Tetragonal Ba2SrCaSb2 from first principles

This crystal was built from BaCaSb (P4/nmm) by replacing 50% of the Ca by Sc in an ordered pattern, then replacing Sc by Sr.

Our DFT code relaxed the cell in r2SCAN, with our DFT code's soft PAW datasets, plane waves to 500 eV, Gaussian smearing of 0.1 eV. A copy was also relaxed with the hybrid HSE06 (our DFT code), PBEsol (our DFT code) and the machine-learned potential PET-MAD-S 1.6.

Computing times, on virtual CPUs of a shared AMD EPYC server
Method | k-points | One run
r2SCAN (our DFT code) | 8×8×5 | 73 s on 1 CPU
PBEsol (our DFT code) | 8×8×5 | 47 s on 1 CPU
r2SCAN+SOC (our DFT code) | 8×8×5 | 1.8 min on 2 CPUs
r2SCAN-L (VASP) | 8×8×5 | not given
HISS (our DFT code) | 7×7×4 | 65 s on 6 CPUs
HSE06 (our DFT code) | 7×7×4 | 60 s on 6 CPUs
PET-MAD-S 1.6 | n/a | under 1 s on 1 CPU
One run is the wall time to compute the 6-atom cell from scratch, at fixed geometry with those k-points, plus any analysis of its bands, orbitals and charges, which differs between methods.

HSE06 tends to make a metal's bands too wide and its moments too large, so a GGA is often nearer to measurement. The density of states is a broadened average over interpolated bands, and can be 20% or more from the value at the Fermi level itself. A review of the runs doubts the density of states, as the average over energy may be far from the value at the Fermi level itself, and can even change the other way.

Property | r2SCAN | HSE06 | PBEsol | PET-MAD-S 1.6
Formation energy (eV/atom) | −0.984 | −0.901 | −0.840 | −1.062
Volume per atom (Å³) | 39.08 | 39.14 | 37.22 | 38.58
Bulk modulus (GPa) | n/a | n/a | 29 | 29
Density of states at E_F (states/eV per atom) | 1.57 | 1.46 | 1.63 | n/a
Shear modulus (GPa) | n/a | n/a | 9 | 18
Debye temperature from elasticity (K) | n/a | n/a | 135 | 192
Highest phonon at Γ (cm⁻¹) | 171 | 173 | 172 | 171

It has no band gap in r2SCAN. It has none in HISS or HSE06 either.

At 0 K, r2SCAN finds no imaginary vibration at the zone centre, though HSE06 finds a vibration that is very soft or unstable.

The crystal is tetragonal (P-4m2). Its primitive cell in fractional coordinates:
a, b, c = 5.071, 5.071, 9.116 Å; α, β, γ = 90°, 90°, 90°
Sr 0 0 0
Ca 0.5 0.5 0
Sb 0 0.5 0.7571
Sb 0.5 0 0.2429
Ba 0 0.5 0.361
Ba 0.5 0 0.639